Relaxed structures: LaAlSe2

Hydrostatic pressure was applied to LaAlSe2. The atoms and the lattice relaxed at each pressure.

LaAlSe2 (Cm), relaxed in HSE06 (VASP):
{"group": "Cm", "cell": {"a": 8.416, "b": 8.464, "c": 5.944, "beta": 110.84}, "sites": [["Al", "2a", 0.3344, 0, 0.5767], ["Al", "2a", 0.4475, 0.5, 0.5722], ["La", "4b", 0.4991, 0.2518, 0.9985], ["Se", "2a", 0.2844, 0.5, 0.1426], ["Se", "2a", 0.2875, 0, 0.1483], ["Se", "4b", 0.1431, 0.236, 0.5756]]}

LaAlSe2 (Cm), relaxed in r2SCAN (VASP):
{"group": "Cm", "cell": {"a": 8.498, "b": 8.496, "c": 5.973, "beta": 111.02}, "sites": [["Al", "2a", 0.3316, 0, 0.5755], ["Al", "2a", 0.4497, 0.5, 0.5702], ["La", "4b", 0.4991, 0.2519, 0.9989], ["Se", "2a", 0.2844, 0.5, 0.1424], ["Se", "2a", 0.2883, 0, 0.1501], ["Se", "4b", 0.1429, 0.2343, 0.5761]]}

LaAlSe2 (Cm), relaxed in AM05 (Quantum ESPRESSO):
{"group": "Cm", "cell": {"a": 8.292, "b": 8.43, "c": 5.893, "beta": 110.72}, "sites": [["Al", "2a", 0.056, 0, 0.4258], ["Al", "2a", 0.1614, 0.5, 0.4217], ["La", "4b", 0.0003, 0.248, 0.9993], ["Se", "2a", 0.2134, 0.5, 0.8577], ["Se", "2a", 0.217, 0, 0.8622], ["Se", "4b", 0.3568, 0.2602, 0.423]]}

LaAlSe2 (Cm), relaxed in SCAN+rVV10 (VASP):
{"group": "Cm", "cell": {"a": 8.451, "b": 8.458, "c": 5.953, "beta": 110.96}, "sites": [["Al", "2a", 0.3324, 0, 0.5757], ["Al", "2a", 0.4484, 0.5, 0.5711], ["La", "4b", 0.4995, 0.2516, 0.999], ["Se", "2a", 0.2845, 0.5, 0.1423], ["Se", "2a", 0.2884, 0, 0.1492], ["Se", "4b", 0.1427, 0.2356, 0.5759]]}

LaAlSe2 (Cm), at 1.5 GPa, relaxed in HSE06 (VASP):
{"group": "Cm", "cell": {"a": 8.333, "b": 8.39, "c": 5.905, "beta": 110.76}, "sites": [["Al", "2a", 0.3365, 0, 0.5769], ["Al", "2a", 0.4459, 0.5, 0.5726], ["La", "4b", 0.4991, 0.2518, 0.9992], ["Se", "2a", 0.2837, 0.5, 0.1423], ["Se", "2a", 0.2878, 0, 0.1476], ["Se", "4b", 0.143, 0.238, 0.5751]]}

LaAlSe2 (Cm), at 1.5 GPa, relaxed in PBEsol (VASP):
{"group": "Cm", "cell": {"a": 8.189, "b": 8.353, "c": 5.847, "beta": 110.61}, "sites": [["Al", "2a", 0.0606, 0, 0.4255], ["Al", "2a", 0.1568, 0.5, 0.4212], ["La", "4b", 0.4999, 0.252, 0.9979], ["Se", "2a", 0.2128, 0.5, 0.8587], ["Se", "2a", 0.218, 0, 0.8634], ["Se", "4b", 0.3569, 0.2583, 0.4237]]}

LaAlSe2 (Cm), at 1.5 GPa, relaxed in r2SCAN (VASP):
{"group": "Cm", "cell": {"a": 8.412, "b": 8.419, "c": 5.935, "beta": 110.92}, "sites": [["Al", "2a", 0.3332, 0, 0.5758], ["Al", "2a", 0.448, 0.5, 0.5707], ["La", "4b", 0.4993, 0.2518, 0.9991], ["Se", "2a", 0.2839, 0.5, 0.1423], ["Se", "2a", 0.2888, 0, 0.1496], ["Se", "4b", 0.1428, 0.2363, 0.5757]]}

LaAlSe2 (Cm), at 1.5 GPa, relaxed in AM05 (Quantum ESPRESSO):
{"group": "Cm", "cell": {"a": 8.212, "b": 8.358, "c": 5.854, "beta": 110.65}, "sites": [["Al", "2a", 0.0578, 0, 0.4253], ["Al", "2a", 0.1593, 0.5, 0.4213], ["La", "4b", 0.0002, 0.248, 0.9987], ["Se", "2a", 0.213, 0.5, 0.8583], ["Se", "2a", 0.2175, 0, 0.8625], ["Se", "4b", 0.3569, 0.2583, 0.4236]]}

LaAlSe2 (Cm), at 1.5 GPa, relaxed in SCAN+rVV10 (VASP):
{"group": "Cm", "cell": {"a": 8.366, "b": 8.387, "c": 5.916, "beta": 110.88}, "sites": [["Al", "2a", 0.3344, 0, 0.5764], ["Al", "2a", 0.4465, 0.5, 0.5714], ["La", "4b", 0.4996, 0.2517, 0.9993], ["Se", "2a", 0.2838, 0.5, 0.1418], ["Se", "2a", 0.2889, 0, 0.1488], ["Se", "4b", 0.1428, 0.2374, 0.5755]]}

LaAlSe2 (Cm), at 3 GPa, relaxed in HSE06 (VASP):
{"group": "Cm", "cell": {"a": 8.258, "b": 8.323, "c": 5.872, "beta": 110.68}, "sites": [["Al", "2a", 0.056, 0, 0.427], ["Al", "2a", 0.162, 0.5, 0.4226], ["La", "4b", 0.0006, 0.2481, 0.0005], ["Se", "2a", 0.2117, 0.5, 0.8528], ["Se", "2a", 0.2167, 0, 0.858], ["Se", "4b", 0.3571, 0.2603, 0.4252]]}

LaAlSe2 (Cm), at 3 GPa, relaxed in PBEsol (VASP):
{"group": "Cm", "cell": {"a": 8.121, "b": 8.291, "c": 5.813, "beta": 110.55}, "sites": [["Al", "2a", 0.0624, 0, 0.4251], ["Al", "2a", 0.1548, 0.5, 0.4208], ["La", "4b", 0.4998, 0.252, 0.9975], ["Se", "2a", 0.2126, 0.5, 0.8591], ["Se", "2a", 0.2184, 0, 0.8636], ["Se", "4b", 0.357, 0.2567, 0.4242]]}

LaAlSe2 (Cm), at 3 GPa, relaxed in r2SCAN (VASP):
{"group": "Cm", "cell": {"a": 8.336, "b": 8.35, "c": 5.899, "beta": 110.86}, "sites": [["Al", "2a", 0.3344, 0, 0.5764], ["Al", "2a", 0.4471, 0.5, 0.5711], ["La", "4b", 0.4994, 0.2522, 0.9994], ["Se", "2a", 0.2832, 0.5, 0.1421], ["Se", "2a", 0.2894, 0, 0.1492], ["Se", "4b", 0.1426, 0.2381, 0.5752]]}

LaAlSe2 (Cm), at 3 GPa, relaxed in AM05 (Quantum ESPRESSO):
{"group": "Cm", "cell": {"a": 8.14, "b": 8.294, "c": 5.819, "beta": 110.58}, "sites": [["Al", "2a", 0.0597, 0, 0.4249], ["Al", "2a", 0.1573, 0.5, 0.4209], ["La", "4b", 0, 0.2479, 0.9983], ["Se", "2a", 0.2127, 0.5, 0.8587], ["Se", "2a", 0.218, 0, 0.8627], ["Se", "4b", 0.357, 0.2566, 0.4241]]}

LaAlSe2 (Cm), at 3 GPa, relaxed in SCAN+rVV10 (VASP):
{"group": "Cm", "cell": {"a": 8.294, "b": 8.319, "c": 5.882, "beta": 110.8}, "sites": [["Al", "2a", 0.336, 0, 0.5769], ["Al", "2a", 0.4453, 0.5, 0.5716], ["La", "4b", 0.4995, 0.2522, 0.9996], ["Se", "2a", 0.2833, 0.5, 0.1416], ["Se", "2a", 0.2892, 0, 0.1483], ["Se", "4b", 0.1427, 0.2391, 0.5752]]}

LaAlSe2 (Cm), at 6 GPa, relaxed in HSE06 (VASP):
{"group": "Cm", "cell": {"a": 8.13, "b": 8.212, "c": 5.811, "beta": 110.55}, "sites": [["Al", "2a", 0.0588, 0, 0.4263], ["Al", "2a", 0.159, 0.5, 0.422], ["La", "4b", 0.0004, 0.248, 0.9999], ["Se", "2a", 0.2113, 0.5, 0.8536], ["Se", "2a", 0.2174, 0, 0.8584], ["Se", "4b", 0.3572, 0.2574, 0.4259]]}

LaAlSe2 (Cm), at 6 GPa, relaxed in PBEsol (VASP):
{"group": "Cm", "cell": {"a": 8.002, "b": 8.185, "c": 5.754, "beta": 110.45}, "sites": [["Al", "2a", 0.0659, 0, 0.4243], ["Al", "2a", 0.1512, 0.5, 0.42], ["La", "4b", 0.4996, 0.2521, 0.9969], ["Se", "2a", 0.2123, 0.5, 0.8598], ["Se", "2a", 0.2189, 0, 0.8641], ["Se", "4b", 0.3572, 0.254, 0.425]]}

LaAlSe2 (Cm), at 6 GPa, relaxed in r2SCAN (VASP):
{"group": "Cm", "cell": {"a": 8.203, "b": 8.233, "c": 5.839, "beta": 110.72}, "sites": [["Al", "2a", 0.0562, 0, 0.4282], ["Al", "2a", 0.1622, 0.5, 0.4232], ["La", "4b", 0.0004, 0.2479, 0.9999], ["Se", "2a", 0.2104, 0.5, 0.852], ["Se", "2a", 0.2174, 0, 0.8583], ["Se", "4b", 0.3574, 0.2589, 0.4253]]}

LaAlSe2 (Cm), at 6 GPa, relaxed in LDA (GPAW):
{"group": "Cm", "cell": {"a": 7.948, "b": 8.141, "c": 5.715, "beta": 110.45}, "sites": [["Al", "2a", 0.0672, 0, 0.4243], ["Al", "2a", 0.1501, 0.5, 0.4199], ["La", "4b", 0.4994, 0.2521, 0.9966], ["Se", "2a", 0.2121, 0.5, 0.8598], ["Se", "2a", 0.2191, 0, 0.8645], ["Se", "4b", 0.3572, 0.2547, 0.4251]]}

LaAlSe2 (Cm), at 6 GPa, relaxed in AM05 (Quantum ESPRESSO):
{"group": "Cm", "cell": {"a": 8.017, "b": 8.185, "c": 5.758, "beta": 110.48}, "sites": [["Al", "2a", 0.0629, 0, 0.4241], ["Al", "2a", 0.1538, 0.5, 0.4201], ["La", "4b", 0.4998, 0.2521, 0.9976], ["Se", "2a", 0.2124, 0.5, 0.8595], ["Se", "2a", 0.2186, 0, 0.8633], ["Se", "4b", 0.3572, 0.2537, 0.4249]]}

LaAlSe2 (Cm), at 6 GPa, relaxed in SCAN+rVV10 (VASP):
{"group": "Cm", "cell": {"a": 8.165, "b": 8.204, "c": 5.821, "beta": 110.7}, "sites": [["Al", "2a", 0.0583, 0, 0.4279], ["Al", "2a", 0.1613, 0.5, 0.4223], ["La", "4b", 0.5, 0.2521, 0.9996], ["Se", "2a", 0.2103, 0.5, 0.8525], ["Se", "2a", 0.2172, 0, 0.8593], ["Se", "4b", 0.3574, 0.2578, 0.4254]]}
